MgHfRuRh (F-43m)

The starting structure is a calculated one from the Alexandria database (agm001313724).

r2SCAN: meta-GGA DFT (our DFT code), gave the structure
HSE06: hybrid DFT (our DFT code), relaxed for itself

Computing times, on virtual CPUs of a shared Intel Xeon server
Method | k-points | One run
r2SCAN (our DFT code) | 11×11×11 | 56 s on 1 CPU
rSCAN (GPAW) | 11×11×11 | not given
HSE06 (our DFT code) | 9×9×9 | 63 s on 6 CPUs
PBEsol+DMFT (w2dynamics) | 16×16×16 | not given
One run is the wall time to compute the 4-atom cell from scratch, at fixed geometry with those k-points, plus any analysis of its bands, orbitals and charges, which differs between methods. DMFT's k-points and times are for primitive cells, which can have fewer atoms, and one run covers its bands and all the iterations of its loop.

The plasma energy is the unscreened one, from the bands' slopes on the Fermi surface, which was sampled on a fine grid of its own, and not on the k-mesh. It is not the plasmon's energy, which is shifted by transitions between bands. Among metals that have been measured, Drude fits to optical data mostly come within 10% of such values for simple and noble metals. They are up to about 40% lower for transition metals and their compounds, and lower still for strongly correlated ones. Spin-orbit coupling can matter with Hf: in tests on metals with 5d elements, it lowered the plasma energy by 5% typically and 17% at most. The resistivity is only the part that phonons cause in a perfect, ordered crystal, by the Boltzmann equation with harmonic phonons and no thermal expansion. In tests, half of 74 compounds measured 1.1 to 2 times r2SCAN's value, or 1.2 to 2.1 times PBEsol's, in part from their defects. A quarter measured more, carbides often several times as much, and a few about a third less than was computed. Spin-orbit coupling is left out, and can matter with Hf: in tests with Ta, W, Re, Ir and Pt, leaving it out put the resistivity 4 to 36% low. HSE06 tends to make a metal's bands too wide and its moments too large, so a GGA is often nearer to measurement.

Formation energy (eV/atom): r2SCAN gives −0.658, HSE06 gives −0.789
Volume per atom (Å³): r2SCAN gives 15.80, HSE06 gives 15.77
Resistivity from phonons at 300 K (mean over directions), in μΩ cm: r2SCAN gives 8.2
Drude plasma energy (mean over directions), in eV: r2SCAN gives 5.81

It has no band gap in r2SCAN. It has none in HSE06 either. Dynamical mean-field theory (PBEsol+DMFT in w2dynamics; U = 4.5 eV and J = 0.67 eV on Rh d; U = 4.7 eV and J = 0.62 eV on Ru d) describes the paramagnet at 600 K. Such results depend on U and J. The paramagnet is a Fermi liquid. It has a mass enhancement of 1.1 and no large unscreened d moment.

At 0 K, r2SCAN finds no imaginary vibration in a supercell of 256 atoms.

Cubic, F-43m (No. 216), with a = 6.324 Å
Mg 4a (0, 0, 0)
Ru 4c (1/4, 1/4, 1/4)
Rh 4d (1/4, 1/4, 3/4)
Hf 4b (0, 0, 1/2)